Relaxed structures: Cd5ZnS6

One point defect at a time was put into Cd5ZnS6: S vacancy (site 3 of 6); S vacancy (site 4 of 6). The perfect cell has 48 atoms. Its lattice was held, and the atoms relaxed.

A neutral S vacancy (site 3 of 6) in Cd5ZnS6 (P3m1), 48-atom cell, relaxed in r2SCAN:
{"group": "P3m1", "cell": {"a": 8.19, "c": 20.167}, "sites": [["Cd", "1a", 0, 0, 0.1711], ["Cd", "1a", 0, 0, 0.8337], ["Cd", "1b", "1/3", "2/3", 0.3433], ["Cd", "1b", "1/3", "2/3", 0.6582], ["Cd", "1b", "1/3", "2/3", 0.9976], ["Cd", "3d", 0.0011, 0.5006, 0.1713], ["Cd", "3d", 0.2684, 0.1342, 0.6551], ["Cd", "3d", 0.3344, 0.1672, 0.3433], ["Cd", "3d", 0.3368, 0.1684, 0], ["Cd", "3d", 0.5017, 0.0034, 0.8256], ["S", "1a", 0, 0, 0.2988], ["S", "1a", 0, 0, 0.9591], ["S", "1b", "1/3", "2/3", 0.1255], ["S", "1b", "1/3", "2/3", 0.47], ["S", "1b", "1/3", "2/3", 0.785], ["S", "3d", 0.0001, 0.5, 0.2984], ["S", "3d", 0.3265, 0.1633, 0.7827], ["S", "3d", 0.3304, 0.1652, 0.4715], ["S", "3d", 0.3339, 0.167, 0.1272], ["S", "3d", 0.5005, 0.001, 0.9536], ["S", "3d", 0.5048, 0.0096, 0.621], ["Zn", "1a", 0, 0, 0.4856], ["Zn", "3d", 0.0078, 0.5039, 0.5077]]}

A neutral S vacancy (site 3 of 6) in Cd5ZnS6 (P3m1), 48-atom cell, relaxed in PBEsol:
{"group": "P3m1", "cell": {"a": 8.117, "c": 19.993}, "sites": [["Cd", "1a", 0, 0, 0.1709], ["Cd", "1a", 0, 0, 0.8338], ["Cd", "1b", "1/3", "2/3", 0.3431], ["Cd", "1b", "1/3", "2/3", 0.658], ["Cd", "1b", "1/3", "2/3", 0.9977], ["Cd", "3d", 0.0011, 0.5005, 0.1715], ["Cd", "3d", 0.2696, 0.1348, 0.6548], ["Cd", "3d", 0.3335, 0.1667, 0.3436], ["Cd", "3d", 0.337, 0.1685, 0], ["Cd", "3d", 0.5016, 0.0033, 0.8255], ["S", "1a", 0, 0, 0.2984], ["S", "1a", 0, 0, 0.959], ["S", "1b", "1/3", "2/3", 0.1254], ["S", "1b", "1/3", "2/3", 0.4697], ["S", "1b", "1/3", "2/3", 0.7847], ["S", "3d", 0.3262, 0.1631, 0.7823], ["S", "3d", 0.3311, 0.1656, 0.4718], ["S", "3d", 0.3341, 0.1671, 0.127], ["S", "3d", 0.5002, 0.0004, 0.2985], ["S", "3d", 0.5005, 0.001, 0.9533], ["S", "3d", 0.5049, 0.0098, 0.6212], ["Zn", "1a", 0, 0, 0.4893], ["Zn", "3d", 0.0072, 0.5036, 0.5071]]}

A neutral S vacancy (site 4 of 6) in Cd5ZnS6 (P3m1), 48-atom cell, relaxed in r2SCAN:
47
Lattice="-4.095 7.0927 0 -4.095 -7.0927 0 0 0 20.1669" pbc="T T T"
Cd -2.032 1.173 0.015
Cd -4.089 -2.368 0.076
Cd -6.104 1.169 0.057
Cd -4.064 4.701 0.057
S -1.951 1.126 2.541
S -4.069 -2.38 2.622
S -6.021 1.128 2.591
S -3.988 4.649 2.591
Cd -6.089 3.515 3.447
Cd -8.095 -0.055 3.46
Cd -6.062 -3.659 3.591
Cd -3.957 -0.014 3.591
S -8.075 -0.067 5.976
S -6.097 3.52 5.987
S -3.806 0.049 6.139
S -1.945 3.273 6.138
Cd -4.102 -2.36 6.766
Cd -6.001 1.113 6.763
Cd -3.964 4.64 6.763
Cd -1.723 0.995 7.617
S -6.207 1.241 9.348
S -4.179 4.754 9.347
S -4.161 -2.326 9.398
Zn -0.356 0.207 9.747
Zn -6.099 3.52 10.091
Zn -6.245 -3.006 10.165
Zn -4.614 -0.18 10.165
S -0.128 0.074 12.183
S -2.115 -3.507 12.404
S -4.197 0.049 12.399
S -2.141 3.61 12.399
Cd -4.157 -2.328 13.309
Cd -6.308 1.204 13.264
Cd -2.093 1.209 13.263
Cd -4.196 4.861 13.264
S -4.125 -2.346 15.834
S -6.202 1.203 15.805
S -2.088 1.206 15.798
S -4.142 4.77 15.805
Cd -4.144 0.028 16.728
Cd -2.096 3.576 16.728
Cd -2.074 -3.53 16.76
Cd -0.046 0.027 16.774
S -6.118 -3.555 19.263
S -8.159 -0.018 19.3
S -4.075 -0.017 19.263
S -6.132 3.54 19.301

A neutral S vacancy (site 4 of 6) in Cd5ZnS6 (P3m1), 48-atom cell, relaxed in PBEsol:
47
Lattice="-4.0587 7.0298 0 -4.0587 -7.0298 0 0 0 19.9933" pbc="T T T"
Cd -2.014 1.163 0.015
Cd -4.054 -2.346 0.077
Cd -6.05 1.16 0.058
Cd -4.029 4.66 0.058
S -1.936 1.119 2.521
S -4.036 -2.355 2.601
S -5.971 1.119 2.571
S -3.954 4.613 2.571
Cd -8.027 -0.051 3.434
Cd -6.037 3.486 3.415
Cd -6.011 -3.624 3.56
Cd -3.925 -0.011 3.56
S -8.023 -0.053 5.933
S -6.043 3.49 5.933
S -3.772 0.056 6.087
S -1.934 3.24 6.088
Cd -4.068 -2.337 6.697
Cd -5.954 1.103 6.704
Cd -3.931 4.607 6.704
Cd -1.721 0.995 7.558
S -4.111 -2.314 9.3
S -6.165 1.228 9.262
S -4.146 4.725 9.263
Zn -0.323 0.187 9.659
Zn -6.067 3.502 9.995
Zn -6.184 -3.003 10.064
Zn -4.551 -0.173 10.064
S -0.12 0.069 12.077
S -2.094 -3.478 12.3
S -4.154 0.047 12.295
S -2.118 3.573 12.295
Cd -4.119 -2.309 13.198
Cd -6.246 1.19 13.152
Cd -2.068 1.193 13.153
Cd -4.154 4.814 13.151
S -4.088 -2.327 15.702
S -6.146 1.191 15.671
S -2.068 1.193 15.666
S -4.104 4.726 15.671
Cd -2.055 -3.501 16.618
Cd -4.107 0.026 16.586
Cd -0.043 0.024 16.631
Cd -2.077 3.542 16.586
S -6.064 -3.522 19.1
S -8.087 -0.017 19.136
S -4.041 -0.017 19.1
S -6.078 3.51 19.138
